Relaxed structures: RuNiSi4

The outermost plane of Si on both faces of a (101) film of RuNiSi4 was replaced by Al or Ge. The film has 24 atoms in its cell. They relaxed, at the in-plane lattice that an earlier step gave it.

A (101) film of RuNiSi4, about 13 Å thick ({111} on the underlying cubic axes), relaxed in PBEsol:
24
Lattice="6.8257 0 0 0 3.8402 0 0 0 24.1991" pbc="T T F"
Si 0.081 0 6.747
Si 3.301 1.92 6.722
Ru 4.546 0 7.375
Ni 1.159 1.92 7.478
Si 5.769 1.92 8.159
Si 2.255 0 8.259
Si 4.476 0 9.736
Si 1.107 1.92 9.749
Ni 5.655 1.92 10.455
Ru 2.229 0 10.803
Si 6.698 0 11.113
Si 3.602 1.92 11.393
Si 6.048 1.92 12.807
Si 2.952 0 13.086
Ru 0.595 0 13.396
Ni 3.995 1.92 13.744
Si 5.173 0 14.463
Si 1.717 1.92 14.45
Si 0.569 0 15.94
Si 3.881 1.92 16.04
Ni 1.665 1.92 16.721
Ru 5.104 0 16.824
Si 2.743 0 17.452
Si 6.349 1.92 17.477

A (101) film of RuNiSi4, about 13 Å thick ({111} on the underlying cubic axes), with Al for the outermost Si, relaxed in PBEsol:
24
Lattice="6.8257 0 0 0 3.8402 0 0 0 23.7594" pbc="T T F"
Al 2.47 1.92 6.376
Al 6.538 0 6.618
Ru 4.012 0 6.965
Ni 0.565 1.92 7.71
Si 5.097 1.92 7.659
Si 1.886 0 8.164
Si 4.333 0 9.341
Si 1.227 1.92 9.801
Ni 5.669 1.92 9.918
Ru 2.323 0 10.72
Si 6.673 0 10.761
Si 3.738 1.92 11.22
Si 5.911 1.92 12.539
Ru 0.501 0 13.04
Si 2.977 0 12.998
Ni 3.981 1.92 13.841
Si 1.597 1.92 13.958
Si 5.316 0 14.419
Si 0.938 0 15.596
Ni 2.259 1.92 16.049
Si 4.553 1.92 16.1
Ru 5.637 0 16.794
Al 3.112 0 17.141
Al 0.354 1.92 17.383

A (101) film of RuNiSi4, about 13 Å thick ({111} on the underlying cubic axes), with Ge for the outermost Si, relaxed in PBEsol:
24
Lattice="6.8257 0 0 0 3.8402 0 0 0 23.7594" pbc="T T F"
Ge 3.247 1.92 6.315
Ge 0.071 0 6.398
Ru 4.519 0 7.128
Ni 1.132 1.92 7.273
Si 5.721 1.92 7.946
Si 2.242 0 8.06
Si 4.469 0 9.498
Si 1.097 1.92 9.53
Ni 5.644 1.92 10.23
Ru 2.228 0 10.585
Si 6.691 0 10.895
Si 3.595 1.92 11.186
Si 6.055 1.92 12.574
Si 2.959 0 12.864
Ru 0.596 0 13.174
Ni 4.006 1.92 13.529
Si 1.727 1.92 14.23
Si 5.181 0 14.261
Si 0.582 0 15.7
Si 3.929 1.92 15.813
Ni 1.692 1.92 16.487
Ru 5.131 0 16.631
Ge 2.753 0 17.361
Ge 6.403 1.92 17.445
